Relaxed structures: Zn8Se3Te5

The amount of Bi in Zn8Se3Te5 was varied, by putting it in place of one Te atom (site 5 of 5) in cells of 64, 32 and 16 atoms. In each cell the atoms and the lattice relaxed.

Bi substituting for Te (site 5 of 5) in Zn8Se3Te5 (Cm), 5% Bi, relaxed in r2SCAN:
64
Lattice="-1.856 -8.3426 7.0743 1.8548 -8.3432 -7.0753 14.3189 2.0867 -0.021" pbc="T T T"
Zn 12.315 -6.256 -5.689
Te 3.981 -6.253 -5.291
Se 14.703 -6.257 -5
Zn 8.29 -10.407 -4.133
Zn 8.275 -6.262 -4.144
Zn 4.531 -8.347 -3.835
Zn 4.543 -4.169 -3.828
Te 10.825 -10.35 -3.465
Bi 10.806 -6.254 -3.518
Te 7.064 -8.344 -3.14
Te 7.073 -4.174 -3.138
Zn 14.747 -10.426 -2.435
Zn 14.729 -6.257 -2.444
Zn 14.746 -2.084 -2.428
Zn 11.344 -12.477 -1.974
Zn 11.359 -8.285 -1.857
Zn 11.363 -4.227 -1.855
Te 3.001 -12.507 -1.755
Te 2.988 -8.343 -1.743
Te 2.997 -4.171 -1.739
Se 13.742 -12.508 -1.417
Se 13.766 -8.349 -1.382
Se 13.769 -4.164 -1.378
Se 13.738 -0.004 -1.415
Zn 7.525 -8.346 -0.554
Zn 7.527 -4.169 -0.552
Zn 7.536 -12.523 -0.549
Zn 7.539 0.011 -0.548
Zn 3.654 -14.599 -0.348
Zn 3.66 -10.427 -0.325
Zn 3.655 -6.261 -0.324
Zn 3.667 -2.082 -0.326
Se 9.942 -12.504 0.048
Se 9.943 -0.008 0.049
Se 9.91 -8.354 0.138
Se 9.911 -4.159 0.138
Te 6.2 -14.6 0.327
Te 6.225 -10.435 0.348
Te 6.222 -6.257 0.345
Te 6.229 -2.078 0.348
Zn 13.879 -12.516 1.115
Zn 13.873 -8.346 1.136
Zn 13.879 -4.166 1.139
Zn 13.874 0.002 1.114
Zn 10.444 -10.459 1.394
Zn 10.438 -6.256 1.407
Zn 10.443 -2.054 1.394
Te 2.122 -10.425 1.796
Te 2.131 -6.258 1.805
Te 2.123 -2.091 1.785
Se 12.815 -10.434 2.096
Se 12.812 -6.255 2.093
Se 12.814 -2.08 2.093
Zn 6.435 -10.45 2.942
Zn 6.433 -6.258 2.935
Zn 2.716 -4.166 3.244
Zn 2.712 -8.347 3.25
Te 8.97 -10.504 3.61
Te 8.967 -6.255 3.611
Te 5.256 -8.351 3.932
Te 5.258 -4.165 3.932
Zn 12.88 -6.258 4.637
Zn 9.486 -8.377 5.1
Te 1.136 -8.348 5.323

Bi substituting for Te (site 5 of 5) in Zn8Se3Te5 (Cm), 5% Bi, relaxed in PBEsol:
64
Lattice="-1.8351 -8.3098 6.9948 1.8332 -8.3099 -6.9955 14.2162 2.0791 -0.0047" pbc="T T T"
Zn 12.216 -6.228 -5.606
Te 3.948 -6.227 -5.223
Se 14.594 -6.231 -4.932
Zn 8.23 -10.369 -4.067
Zn 8.215 -6.24 -4.077
Zn 4.494 -8.317 -3.787
Zn 4.512 -4.148 -3.783
Te 10.743 -10.337 -3.409
Bi 10.728 -6.231 -3.446
Te 7.005 -8.312 -3.1
Te 7.02 -4.157 -3.099
Zn 14.63 -10.384 -2.394
Zn 14.6 -6.231 -2.402
Zn 14.631 -2.074 -2.388
Zn 11.256 -12.437 -1.943
Zn 11.266 -8.265 -1.855
Zn 11.273 -4.199 -1.856
Te 2.972 -12.457 -1.727
Te 2.951 -8.309 -1.716
Te 2.971 -4.153 -1.712
Se 13.644 -12.46 -1.389
Se 13.664 -8.32 -1.359
Se 13.669 -4.14 -1.355
Se 13.64 0 -1.389
Zn 7.488 -12.473 -0.519
Zn 7.481 -8.314 -0.531
Zn 7.483 -4.152 -0.53
Zn 7.493 0.011 -0.519
Zn 3.631 -14.542 -0.345
Zn 3.637 -10.384 -0.323
Zn 3.635 -6.237 -0.323
Zn 3.648 -2.073 -0.323
Se 9.871 -12.455 0.073
Se 9.843 -8.322 0.146
Se 9.845 -4.14 0.144
Se 9.873 -0.004 0.075
Te 6.155 -14.543 0.329
Te 6.178 -10.392 0.348
Te 6.178 -6.233 0.343
Te 6.186 -2.071 0.348
Zn 13.78 -12.466 1.118
Zn 13.77 -8.313 1.133
Zn 13.778 -4.147 1.136
Zn 13.772 0.002 1.116
Zn 10.366 -10.41 1.395
Zn 10.363 -6.23 1.393
Zn 10.364 -2.053 1.394
Te 2.106 -10.382 1.781
Te 2.116 -6.232 1.79
Te 2.107 -2.085 1.771
Se 12.73 -10.392 2.083
Se 12.726 -6.229 2.077
Se 12.728 -2.071 2.081
Zn 6.399 -10.404 2.927
Zn 6.395 -6.233 2.919
Zn 2.699 -8.312 3.216
Zn 2.704 -4.15 3.211
Te 8.911 -10.435 3.587
Te 8.908 -6.23 3.583
Te 5.22 -8.316 3.898
Te 5.222 -4.15 3.898
Zn 12.783 -6.232 4.596
Zn 9.419 -8.334 5.051
Te 1.127 -8.316 5.27

Bi substituting for Te (site 5 of 5) in Zn8Se3Te5 (Cm), 10% Bi, relaxed in r2SCAN:
32
Lattice="-1.8545 -4.1602 7.0783 1.8545 -4.1606 -7.0785 14.368 2.08 -0.0064" pbc="T T T"
Zn 12.365 -2.079 -5.672
Se 14.744 -2.08 -4.978
Zn 8.288 -2.084 -4.144
Zn 4.556 -4.17 -3.827
Bi 10.819 -2.083 -3.509
Te 7.089 -4.165 -3.134
Zn 14.776 -2.078 -2.427
Zn 11.42 -4.134 -1.894
Zn 11.409 -0.027 -1.898
Te 2.991 -4.153 -1.75
Se 13.816 -4.17 -1.371
Se 13.806 0.009 -1.374
Zn 7.559 -4.166 -0.544
Zn 7.558 0.006 -0.542
Zn 3.66 -6.237 -0.342
Zn 3.685 -2.084 -0.319
Se 9.959 -4.16 0.096
Se 9.958 0 0.098
Te 6.212 -6.24 0.332
Te 6.251 -2.081 0.365
Zn 13.928 -0.003 1.146
Zn 13.941 -4.158 1.152
Zn 10.48 -2.081 1.393
Te 2.143 -6.237 1.797
Te 2.13 -2.084 1.789
Se 12.854 -2.081 2.111
Zn 6.459 -2.078 2.964
Zn 2.717 -4.151 3.254
Te 9.006 -2.078 3.626
Te 5.246 -4.156 3.946
Zn 12.946 -2.083 4.661
Te 1.151 -4.168 5.33

Bi substituting for Te (site 5 of 5) in Zn8Se3Te5 (Cm), 10% Bi, relaxed in PBEsol:
32
Lattice="-1.8457 -4.1218 7.0364 1.8458 -4.1222 -7.0366 14.2713 2.0609 -0.0139" pbc="T T T"
Zn 12.289 -2.06 -5.652
Se 14.652 -2.06 -4.953
Zn 8.226 -2.065 -4.126
Zn 4.527 -4.133 -3.799
Bi 10.751 -2.065 -3.508
Te 7.04 -4.128 -3.111
Zn 14.663 -2.058 -2.423
Zn 11.34 -4.091 -1.891
Zn 11.327 -0.031 -1.896
Te 2.962 -4.112 -1.746
Se 13.724 -4.132 -1.365
Se 13.711 0.009 -1.369
Zn 7.515 -4.129 -0.543
Zn 7.514 0.007 -0.539
Zn 3.637 -6.178 -0.344
Zn 3.666 -2.066 -0.318
Se 9.896 -4.122 0.089
Se 9.894 0 0.092
Te 6.166 -6.182 0.327
Te 6.208 -2.062 0.36
Zn 13.852 -4.119 1.14
Zn 13.835 -0.004 1.133
Zn 10.407 -2.062 1.382
Te 2.135 -6.178 1.783
Te 2.118 -2.065 1.773
Se 12.769 -2.063 2.095
Zn 6.419 -2.058 2.941
Zn 2.7 -4.111 3.24
Te 8.946 -2.058 3.597
Te 5.208 -4.117 3.927
Zn 12.848 -2.065 4.624
Te 1.136 -4.131 5.294

Bi substituting for Te (site 5 of 5) in Zn8Se3Te5 (Cm), 20% Bi, relaxed in r2SCAN:
16
Lattice="0 4.098 0 -1.8752 0 7.1567 14.4769 -2.049 -0.0199" pbc="T T T"
Se 10.026 0 0.079
Te 6.254 2.049 0.352
Zn 14.065 0 1.167
Zn 10.586 2.049 1.405
Te 2.167 2.049 1.784
Se 12.976 2.049 2.125
Zn 6.468 2.049 2.961
Zn 2.723 0 3.293
Bi 9.035 2.049 3.572
Te 5.245 0 3.998
Zn 13.024 2.049 4.685
Zn 9.661 0 5.313
Te 1.138 0 5.355
Se 12.059 0 5.791
Zn 5.74 0 6.584
Zn 1.83 2.049 6.81

Bi substituting for Te (site 5 of 5) in Zn8Se3Te5 (Cm), 20% Bi, relaxed in PBEsol:
16
Lattice="0 4.0673 0 -1.8639 0 7.101 14.3818 -2.0336 -0.0218" pbc="T T T"
Se 9.957 0 0.082
Te 6.21 2.034 0.348
Zn 13.98 0 1.155
Zn 10.525 2.034 1.389
Te 2.159 2.034 1.769
Se 12.895 2.034 2.106
Zn 6.421 2.034 2.936
Zn 2.706 0 3.272
Bi 8.975 2.034 3.539
Te 5.208 0 3.972
Zn 12.929 2.034 4.641
Te 1.121 0 5.31
Zn 9.594 0 5.27
Se 11.98 0 5.744
Zn 5.705 0 6.538
Zn 1.818 2.034 6.753
